Relaxed structures: VFe4Al3

In VFe4Al3, one Al atom in 12 (site 2 of 2) was replaced by Cd, In or Sn. All runs used one cell of 32 atoms, in which the atoms and the lattice relaxed.

Cd substituting for Al (site 2 of 2) in VFe4Al3 (P4/mmm), 1 in 12, spin-polarized, relaxed in PBEsol:
{"group": "I4mm", "cell": {"a": 5.687, "c": 23.012}, "sites": [["Al", "2a", 0, 0, 0.125], ["Al", "2a", 0, 0, 0.2428], ["Al", "2a", 0, 0, 0.379], ["Al", "2a", 0, 0, 0.6243], ["Al", "2a", 0, 0, 0.7495], ["Al", "4b", 0, 0.5, 0.1248], ["Al", "4b", 0, 0.5, 0.2469], ["Al", "4b", 0, 0.5, 0.3767], ["Cd", "2a", 0, 0, 0.874], ["Fe", "8c", 0.2348, 0.2348, 0.3099], ["Fe", "8c", 0.2464, 0.2464, 0.4438], ["Fe", "8c", 0.2471, 0.2471, 0.6864], ["Fe", "8c", 0.2492, 0.2492, 0.0604], ["V", "2a", 0, 0, 0.002], ["V", "2a", 0, 0, 0.5014], ["V", "4b", 0, 0.5, 0.0016]]}

Cd substituting for Al (site 2 of 2) in VFe4Al3 (P4/mmm), 1 in 12, spin-polarized, relaxed in r2SCAN (doubtful):
{"group": "I4mm", "cell": {"a": 5.719, "c": 23.534}, "sites": [["Al", "2a", 0, 0, 0.1244], ["Al", "2a", 0, 0, 0.2359], ["Al", "2a", 0, 0, 0.3856], ["Al", "2a", 0, 0, 0.6247], ["Al", "2a", 0, 0, 0.7435], ["Al", "4b", 0, 0.5, 0.1248], ["Al", "4b", 0, 0.5, 0.2406], ["Al", "4b", 0, 0.5, 0.3821], ["Cd", "2a", 0, 0, 0.8735], ["Fe", "8c", 0.2256, 0.2256, 0.3099], ["Fe", "8c", 0.2475, 0.2475, 0.6842], ["Fe", "8c", 0.2489, 0.2489, 0.4459], ["Fe", "8c", 0.2497, 0.2497, 0.0606], ["V", "2a", 0, 0, 0.0036], ["V", "2a", 0, 0, 0.5038], ["V", "4b", 0, 0.5, 0.0038]]}

In substituting for Al (site 2 of 2) in VFe4Al3 (P4/mmm), 1 in 12, spin-polarized, relaxed in PBEsol:
{"group": "I4mm", "cell": {"a": 5.695, "c": 22.932}, "sites": [["Al", "2a", 0, 0, 0.1253], ["Al", "2a", 0, 0, 0.2453], ["Al", "2a", 0, 0, 0.3769], ["Al", "2a", 0, 0, 0.6246], ["Al", "2a", 0, 0, 0.7489], ["Al", "4b", 0, 0.5, 0.125], ["Al", "4b", 0, 0.5, 0.248], ["Al", "4b", 0, 0.5, 0.3755], ["Fe", "8c", 0.2396, 0.2396, 0.3099], ["Fe", "8c", 0.2457, 0.2457, 0.4432], ["Fe", "8c", 0.2482, 0.2482, 0.6867], ["Fe", "8c", 0.2493, 0.2493, 0.0603], ["In", "2a", 0, 0, 0.8748], ["V", "2a", 0, 0, 0.0024], ["V", "2a", 0, 0, 0.5013], ["V", "4b", 0, 0.5, 0.0014]]}

In substituting for Al (site 2 of 2) in VFe4Al3 (P4/mmm), 1 in 12, spin-polarized, relaxed in r2SCAN (doubtful):
{"group": "I4mm", "cell": {"a": 5.683, "c": 23.958}, "sites": [["Al", "2a", 0, 0, 0.1239], ["Al", "2a", 0, 0, 0.2352], ["Al", "2a", 0, 0, 0.3863], ["Al", "2a", 0, 0, 0.6235], ["Al", "2a", 0, 0, 0.743], ["Al", "4b", 0, 0.5, 0.1239], ["Al", "4b", 0, 0.5, 0.2399], ["Al", "4b", 0, 0.5, 0.3834], ["Fe", "8c", 0.2243, 0.2243, 0.3095], ["Fe", "8c", 0.2467, 0.2467, 0.6826], ["Fe", "8c", 0.249, 0.249, 0.4476], ["Fe", "8c", 0.2497, 0.2497, 0.0604], ["In", "2a", 0, 0, 0.8753], ["V", "2a", 0, 0, 0.0045], ["V", "2a", 0, 0, 0.5043], ["V", "4b", 0, 0.5, 0.0044]]}

Sn substituting for Al (site 2 of 2) in VFe4Al3 (P4/mmm), 1 in 12, spin-polarized, relaxed in PBEsol:
{"group": "I4mm", "cell": {"a": 5.697, "c": 22.868}, "sites": [["Al", "2a", 0, 0, 0.1253], ["Al", "2a", 0, 0, 0.2478], ["Al", "2a", 0, 0, 0.3752], ["Al", "2a", 0, 0, 0.6249], ["Al", "2a", 0, 0, 0.7482], ["Al", "4b", 0, 0.5, 0.1252], ["Al", "4b", 0, 0.5, 0.249], ["Al", "4b", 0, 0.5, 0.3746], ["Fe", "8c", 0.2447, 0.2447, 0.3104], ["Fe", "8c", 0.2461, 0.2461, 0.4425], ["Fe", "8c", 0.2495, 0.2495, 0.06], ["Fe", "8c", 0.2496, 0.2496, 0.687], ["Sn", "2a", 0, 0, 0.875], ["V", "2a", 0, 0, 0.0025], ["V", "2a", 0, 0, 0.5011], ["V", "4b", 0, 0.5, 0.0013]]}

Sn substituting for Al (site 2 of 2) in VFe4Al3 (P4/mmm), 1 in 12, spin-polarized, relaxed in r2SCAN (doubtful):
{"group": "I4mm", "cell": {"a": 5.707, "c": 23.515}, "sites": [["Al", "2a", 0, 0, 0.1195], ["Al", "2a", 0, 0, 0.2559], ["Al", "2a", 0, 0, 0.375], ["Al", "2a", 0, 0, 0.6192], ["Al", "2a", 0, 0, 0.7549], ["Al", "4b", 0, 0.5, 0.1191], ["Al", "4b", 0, 0.5, 0.2566], ["Al", "4b", 0, 0.5, 0.3748], ["Fe", "8c", 0.246, 0.246, 0.4426], ["Fe", "8c", 0.2469, 0.2469, 0.3136], ["Fe", "8c", 0.2495, 0.2495, 0.0573], ["Fe", "8c", 0.2498, 0.2498, 0.187], ["Sn", "2a", 0, 0, 0.8762], ["V", "2a", 0, 0, 0.0001], ["V", "2a", 0, 0, 0.4987], ["V", "4b", 0, 0.5, 0.4989]]}
